Relaxed structures: Nb2C

Biaxial strain was applied to Nb2C in the (0001) plane. Positive strain is tensile. The atoms and the rest of the lattice relaxed, so that the only stress is the imposed one.

Nb2C (P-3m1), -1% biaxial strain in the (0001) plane, relaxed in PBEsol:
{"group": "P-3m1", "cell": {"a": 3.079, "c": 4.977}, "sites": [["C", "1a", 0, 0, 0], ["Nb", "2d", "1/3", "2/3", 0.2506]]}

Nb2C (P-3m1), -0.5% biaxial strain in the (0001) plane, relaxed in PBEsol:
{"group": "P-3m1", "cell": {"a": 3.095, "c": 4.962}, "sites": [["C", "1a", 0, 0, 0], ["Nb", "2d", "1/3", "2/3", 0.2503]]}

Nb2C (P-3m1), +0.5% biaxial strain in the (0001) plane, relaxed in PBEsol:
{"group": "P-3m1", "cell": {"a": 3.126, "c": 4.932}, "sites": [["C", "1a", 0, 0, 0], ["Nb", "2d", "1/3", "2/3", 0.2497]]}

Nb2C (P-3m1), +1% biaxial strain in the (0001) plane, relaxed in PBEsol:
{"group": "P-3m1", "cell": {"a": 3.141, "c": 4.917}, "sites": [["C", "1a", 0, 0, 0], ["Nb", "2d", "1/3", "2/3", 0.2493]]}

Nb2C (P-3m1), +1% biaxial strain in the (0001) plane, other dimensions held, relaxed in PBEsol:
{"group": "P-3m1", "cell": {"a": 3.141, "c": 4.947}, "sites": [["C", "1a", 0, 0, 0], ["Nb", "2d", "1/3", "2/3", 0.2488]]}
